TaIr2Co (Amm2)

TaIr2Co was modelled from MoIr2Co (Amm2) by replacing Mo by Ta.

Method
The geometry is from r2SCAN (500 eV cutoff) under symmetry constraints. Values from the hybrid HSE06, PBEsol and the machine-learned potential MACE-MPA-0 follow a separate relaxation.

Computing times, on virtual CPUs of a shared AMD EPYC server
Method | k-points | One run
r2SCAN | 8×7×7 | 1.8 min on 1 CPU
PBEsol | 8×7×7 | 63 s on 1 CPU
HSE06 | 7×6×6 | 63 s on 6 CPUs
MACE-MPA-0 | n/a | under 1 s on 1 CPU
One run is the wall time to compute the 8-atom cell from scratch, at fixed geometry with those k-points, plus any analysis of its bands, orbitals and charges, which differs between methods.

The properties listed below are for a state with no moment on Co. HSE06 tends to make a metal's bands too wide and its moments too large, so a GGA is often nearer to measurement. The density of states is a broadened average over interpolated bands, and can be 20% or more from the value at the Fermi level itself.

Properties
Formation energy (eV/atom): r2SCAN gives −0.497, HSE06 gives −0.470, PBEsol gives −0.525, MACE-MPA-0 gives −0.497
Volume per atom (Å³): r2SCAN gives 13.94, HSE06 gives 13.84, PBEsol gives 13.78, MACE-MPA-0 gives 14.21
Bulk modulus (GPa): r2SCAN gives 321, PBEsol gives 326, MACE-MPA-0 gives 319
Density of states at E_F (states/eV per atom): r2SCAN gives 0.52, HSE06 gives 0.29, PBEsol gives 0.57
Shear modulus (GPa): r2SCAN gives 173, PBEsol gives 175, MACE-MPA-0 gives 144
Debye temperature from elasticity (K): r2SCAN gives 419, PBEsol gives 422, MACE-MPA-0 gives 386

It has no band gap in r2SCAN, and the states at the Fermi level are mainly Co d and Ir d. It has none in HSE06 either.

Stability
At 0 K, PBEsol finds no imaginary vibration at the zone centre.

Structure
{"space_group": "Amm2 (No. 38)", "abc_angstrom": [4.349, 5.457, 9.399], "angles": [90, 90, 90], "sites": [["Co", "4d", 0, 0.2418, 0.2503], ["Ta", "2a", 0, 0, 0.9993], ["Ta", "2b", 0.5, 0, 0.6684], ["Ir", "2a", 0, 0, 0.4978], ["Ir", "2b", 0.5, 0, 0.1696], ["Ir", "4e", 0.5, 0.246, 0.41]]}